Crystal record: Ag2Ga3 (P-3m1)

This crystal was derived from Ni2Ga3 (P-3m1) by replacing Ni by Ag.

PBE: plane-wave DFT (VASP), gave the structure
MACE-MPA-0: machine-learned potential, relaxed for itself

Computing times, on virtual CPUs of a shared server
Method | k-points | One run
PBE (VASP) | 10×10×7 | 70 s on 1 CPU
r2SCAN (VASP) | 10×10×7 | 2.8 min on 2 CPUs
MACE-MPA-0 | n/a | under 1 s on 1 CPU
One run is the wall time to compute the 5-atom cell from scratch, at fixed geometry with those k-points, plus any analysis of its bands, orbitals and charges, which differs between methods.

PBE: This metal's shear constants change too much with the k-mesh or smearing to give. The plasma energy is the unscreened one, from the bands' slopes on the Fermi surface, which was sampled on a fine grid of its own, and not on the k-mesh. It is not the plasmon's energy, which is shifted by transitions between bands. Among metals that have been measured, Drude fits to optical data mostly come within 10% of such values for simple and noble metals. They are up to about 40% lower for transition metals and their compounds, and lower still for strongly correlated ones. The mean over directions is a root mean square. The product ρλ of resistivity and mean free path follows from the Fermi surface alone, which was sampled on a fine grid of its own, and not on the k-mesh. It assumes one mean free path λ for all electrons, and gives neither ρ nor λ by itself. The smaller it is, the less resistivity a thin film's or wire's surfaces add. As a guide to real films it is rough: among metals that have been measured, fits to resistivity against thickness match it for some, and are larger for most, at times tenfold. The mean over directions is a harmonic one.

The crystal is trigonal (P-3m1). Its primitive cell in POSCAR format:
Ag2Ga3
1.0
4.469 0 0
-2.2345 3.8702 0
0 0 5.6727
Ag Ga
2 3
Direct
0.6667 0.3333 0.8367
0.3333 0.6667 0.1633
0.6667 0.3333 0.3616
0.3333 0.6667 0.6384
0 0 0

At 0 K, MACE-MPA-0 finds a vibration that is very soft or unstable. In PBE it is unstable against its elements.

Formation energy (eV/atom): PBE gives 0.052, MACE-MPA-0 gives 0.036
Volume per atom (Å³): PBE gives 19.62, MACE-MPA-0 gives 19.65
Drude plasma energy (mean over directions), in eV: PBE gives 7.79
Resistivity times mean free path, ρλ (mean over directions), in 10⁻¹⁶ Ω m²: PBE gives 9.1

It has no band gap in PBE.